Computed properties of Cs2CdPbCl6 (Fm-3m)

Cs2CdPbCl6 was derived from CsPbF3 (Pm-3m) by making a 1 + 1 superlattice of Pb and Cd (111) planes, then replacing F by Cl.

How was it computed?
VASP relaxed the cell in PBEsol, with PBE PAW potentials (Cl, Cd, Cs_sv, Pb_d), a 520 eV cutoff, Gaussian smearing of 0.1 eV. That geometry also served for the hybrid HSE06 (VASP). A copy was also relaxed with the machine-learned potential PET-MAD-S 1.6.

Computing times, on virtual CPUs of a shared server
Method | k-points | One run
PBEsol (VASP) | 4×4×4 | not given
MS2 (GPAW) | 4×4×4 | 7.2 min on 2 CPUs
HSE06 (VASP) | 2×2×2 | not given
PET-MAD-S 1.6 | n/a | under 1 s on 1 CPU
One run is the wall time to compute the 10-atom cell from scratch, at fixed geometry with those k-points, plus any analysis of its bands, orbitals and charges, which differs between methods.

Spin-orbit coupling is left out of the properties listed below, though the crystal holds Pb.

Where are the atoms?
The crystal is cubic (Fm-3m). Its primitive cell in extended XYZ format, in Å:
10
Lattice="-3.824 6.6233 0 0 4.4156 6.2445 3.824 6.6233 0" pbc="T T T"
Cl 0 11.124 1.501
Cl 0 6.538 4.743
Cl -1.986 7.685 1.501
Cl 1.986 9.977 4.743
Cl 1.986 7.685 1.501
Cl -1.986 9.977 4.743
Cs 0 4.416 1.561
Cs 0 13.247 4.683
Cd 0 0 0
Pb 0 8.831 3.122

What is known of its stability?
At 0 K, PET-MAD-S 1.6 finds it unstable, with imaginary vibration at the zone centre (down to 48i cm⁻¹).

What does the calculation predict?
Property | Method and value
Band gap (eV) | PBEsol gives 2.34, HSE06 gives 3.49
Formation energy (eV/atom) | PBEsol gives −1.539, PET-MAD-S 1.6 gives −1.801
Volume per atom (Å³) | PBEsol gives 31.63, PET-MAD-S 1.6 gives 32.56
Bulk modulus (GPa) | PBEsol gives 30, PET-MAD-S 1.6 gives 29
Harmonic-mean electron mass (m_e) | PBEsol gives 0.331
Harmonic-mean hole mass (m_e) | PBEsol gives 0.57

In PBEsol the gap is indirect; the valence edge is mainly Cl p and Pb s; the conduction edge is mainly Cd s and Pb p.